Relaxed structures: AgCu2Ti

In AgCu2Ti, every Ag atom was replaced by Ni, Ir, Pt or Au. Each began in the structure of AgCu2Ti, and the atoms and the lattice relaxed within its symmetry.

AgCu2Ti (F-43m), unstable to distortion according to a learned potential, relaxed in PBEsol (VASP):
{"group": "F-43m", "cell": {"a": 6.058}, "sites": [["Ag", "4c", 0.25, 0.25, 0.25], ["Cu", "4b", 0, 0, 0.5], ["Cu", "4d", 0.25, 0.25, 0.75], ["Ti", "4a", 0, 0, 0]]}

IrCu2Ti (F-43m), unstable to distortion according to a learned potential, relaxed in PBEsol (VASP):
{"group": "F-43m", "cell": {"a": 5.959}, "sites": [["Cu", "4b", 0, 0, 0.5], ["Cu", "4d", 0.25, 0.25, 0.75], ["Ir", "4c", 0.25, 0.25, 0.25], ["Ti", "4a", 0, 0, 0]]}

PtCu2Ti (F-43m), unstable to distortion according to a learned potential, relaxed in PBEsol (VASP):
{"group": "F-43m", "cell": {"a": 5.998}, "sites": [["Cu", "4b", 0, 0, 0.5], ["Cu", "4d", 0.25, 0.25, 0.75], ["Pt", "4c", 0.25, 0.25, 0.25], ["Ti", "4a", 0, 0, 0]]}

AuCu2Ti (F-43m), unstable to distortion according to a learned potential, relaxed in PBEsol (VASP):
{"group": "F-43m", "cell": {"a": 6.071}, "sites": [["Au", "4c", 0.25, 0.25, 0.25], ["Cu", "4b", 0, 0, 0.5], ["Cu", "4d", 0.25, 0.25, 0.75], ["Ti", "4a", 0, 0, 0]]}

NiCu2Ti (F-43m), held on the lattice of AgCu2Ti, spin-polarized, relaxed in PBE (GPAW):
{"group": "F-43m", "cell": {"a": 6.163}, "sites": [["Cu", "4b", 0, 0, 0.5], ["Cu", "4d", 0.25, 0.25, 0.75], ["Ni", "4c", 0.25, 0.25, 0.25], ["Ti", "4a", 0, 0, 0]]}

NiCu2Ti (F-43m), held on the lattice of AgCu2Ti, spin-polarized, relaxed in PBEsol (VASP):
{"group": "F-43m", "cell": {"a": 6.058}, "sites": [["Cu", "4b", 0, 0, 0.5], ["Cu", "4d", 0.25, 0.25, 0.75], ["Ni", "4c", 0.25, 0.25, 0.25], ["Ti", "4a", 0, 0, 0]]}
